Relaxed structures: GdPd2In

Biaxial strain was applied to GdPd2In in the (001) plane. Positive strain is tensile. The atoms and the rest of the lattice relaxed, so that the only stress is the imposed one.

GdPd2In (Fm-3m), spin-polarized, relaxed in optB88-vdW+U (VASP):
{"group": "Fm-3m", "cell": {"a": 6.838}, "sites": [["Gd", "4a", 0, 0, 0], ["In", "4b", 0, 0, 0.5], ["Pd", "8c", 0.25, 0.25, 0.25]]}

GdPd2In (Fm-3m), spin-polarized, relaxed in BEEF-vdW (VASP):
{"group": "Fm-3m", "cell": {"a": 6.906}, "sites": [["Gd", "4a", 0, 0, 0], ["In", "4b", 0, 0, 0.5], ["Pd", "8c", 0.25, 0.25, 0.25]]}

GdPd2In (Fm-3m), spin-polarized, relaxed in HSE06 (our DFT code):
{"group": "Fm-3m", "cell": {"a": 6.817}, "sites": [["Gd", "4a", 0, 0, 0], ["In", "4b", 0, 0, 0.5], ["Pd", "8c", 0.25, 0.25, 0.25]]}

GdPd2In (Fm-3m), -1% biaxial strain in the (001) plane, spin-polarized, relaxed in PBEsol (our DFT code):
{"group": "I4/mmm", "cell": {"a": 4.711, "c": 6.825}, "sites": [["Gd", "2a", 0, 0, 0], ["In", "2b", 0, 0, 0.5], ["Pd", "4d", 0, 0.5, 0.25]]}

GdPd2In (Fm-3m), -1% biaxial strain in the (001) plane, spin-polarized, relaxed in optB88-vdW+U (VASP):
{"group": "I4/mmm", "cell": {"a": 4.787, "c": 6.935}, "sites": [["Gd", "2a", 0, 0, 0], ["In", "2b", 0, 0, 0.5], ["Pd", "4d", 0, 0.5, 0.25]]}

GdPd2In (Fm-3m), -1% biaxial strain in the (001) plane, spin-polarized, relaxed in r2SCAN (our DFT code):
{"group": "I4/mmm", "cell": {"a": 4.756, "c": 6.887}, "sites": [["Gd", "2a", 0, 0, 0], ["In", "2b", 0, 0, 0.5], ["Pd", "4d", 0, 0.5, 0.25]]}

GdPd2In (Fm-3m), -1% biaxial strain in the (001) plane, spin-polarized, relaxed in HSE06 (our DFT code):
{"group": "I4/mmm", "cell": {"a": 4.772, "c": 6.897}, "sites": [["Gd", "2a", 0, 0, 0], ["In", "2b", 0, 0, 0.5], ["Pd", "4d", 0, 0.5, 0.25]]}

GdPd2In (Fm-3m), +1% biaxial strain in the (001) plane, spin-polarized, relaxed in PBEsol (our DFT code):
{"group": "I4/mmm", "cell": {"a": 4.806, "c": 6.64}, "sites": [["Gd", "2a", 0, 0, 0], ["In", "2b", 0, 0, 0.5], ["Pd", "4d", 0, 0.5, 0.25]]}

GdPd2In (Fm-3m), +1% biaxial strain in the (001) plane, spin-polarized, relaxed in optB88-vdW+U (VASP):
{"group": "I4/mmm", "cell": {"a": 4.883, "c": 6.748}, "sites": [["Gd", "2a", 0, 0, 0], ["In", "2b", 0, 0, 0.5], ["Pd", "4d", 0, 0.5, 0.25]]}

GdPd2In (Fm-3m), +1% biaxial strain in the (001) plane, spin-polarized, relaxed in r2SCAN (our DFT code):
{"group": "I4/mmm", "cell": {"a": 4.852, "c": 6.706}, "sites": [["Gd", "2a", 0, 0, 0], ["In", "2b", 0, 0, 0.5], ["Pd", "4d", 0, 0.5, 0.25]]}

GdPd2In (Fm-3m), +1% biaxial strain in the (001) plane, spin-polarized, relaxed in HSE06 (our DFT code):
{"group": "I4/mmm", "cell": {"a": 4.868, "c": 6.745}, "sites": [["Gd", "2a", 0, 0, 0], ["In", "2b", 0, 0, 0.5], ["Pd", "4d", 0, 0.5, 0.25]]}

GdPd2In (Fm-3m), +2% biaxial strain in the (001) plane, spin-polarized, relaxed in PBEsol (our DFT code):
{"group": "I4/mmm", "cell": {"a": 4.854, "c": 6.558}, "sites": [["Gd", "2a", 0, 0, 0], ["In", "2b", 0, 0, 0.5], ["Pd", "4d", 0, 0.5, 0.25]]}

GdPd2In (Fm-3m), +2% biaxial strain in the (001) plane, spin-polarized, relaxed in optB88-vdW+U (VASP):
{"group": "I4/mmm", "cell": {"a": 4.932, "c": 6.664}, "sites": [["Gd", "2a", 0, 0, 0], ["In", "2b", 0, 0, 0.5], ["Pd", "4d", 0, 0.5, 0.25]]}

GdPd2In (Fm-3m), +2% biaxial strain in the (001) plane, spin-polarized, relaxed in BEEF-vdW (VASP):
{"group": "I4/mmm", "cell": {"a": 4.981, "c": 6.744}, "sites": [["Gd", "2a", 0, 0, 0], ["In", "2b", 0, 0, 0.5], ["Pd", "4d", 0, 0.5, 0.25]]}

GdPd2In (Fm-3m), +2% biaxial strain in the (001) plane, spin-polarized, relaxed in r2SCAN (our DFT code):
{"group": "I4/mmm", "cell": {"a": 4.9, "c": 6.628}, "sites": [["Gd", "2a", 0, 0, 0], ["In", "2b", 0, 0, 0.5], ["Pd", "4d", 0, 0.5, 0.25]]}

GdPd2In (Fm-3m), +2% biaxial strain in the (001) plane, spin-polarized, relaxed in HSE06 (our DFT code):
{"group": "I4/mmm", "cell": {"a": 4.917, "c": 6.672}, "sites": [["Gd", "2a", 0, 0, 0], ["In", "2b", 0, 0, 0.5], ["Pd", "4d", 0, 0.5, 0.25]]}

GdPd2In (Fm-3m), +2% biaxial strain in the (001) plane, other dimensions held, spin-polarized, relaxed in PBEsol (our DFT code):
{"group": "I4/mmm", "cell": {"a": 4.854, "c": 6.73}, "sites": [["Gd", "2a", 0, 0, 0], ["In", "2b", 0, 0, 0.5], ["Pd", "4d", 0, 0.5, 0.25]]}

GdPd2In (Fm-3m), +2% biaxial strain in the (001) plane, other dimensions held, spin-polarized, relaxed in optB88-vdW+U (VASP):
{"group": "I4/mmm", "cell": {"a": 4.932, "c": 6.838}, "sites": [["Gd", "2a", 0, 0, 0], ["In", "2b", 0, 0, 0.5], ["Pd", "4d", 0, 0.5, 0.25]]}

GdPd2In (Fm-3m), +2% biaxial strain in the (001) plane, other dimensions held, spin-polarized, relaxed in r2SCAN (our DFT code):
{"group": "I4/mmm", "cell": {"a": 4.9, "c": 6.794}, "sites": [["Gd", "2a", 0, 0, 0], ["In", "2b", 0, 0, 0.5], ["Pd", "4d", 0, 0.5, 0.25]]}

GdPd2In (Fm-3m), +2% biaxial strain in the (001) plane, other dimensions held, spin-polarized, relaxed in HSE06 (our DFT code):
{"group": "I4/mmm", "cell": {"a": 4.917, "c": 6.817}, "sites": [["Gd", "2a", 0, 0, 0], ["In", "2b", 0, 0, 0.5], ["Pd", "4d", 0, 0.5, 0.25]]}
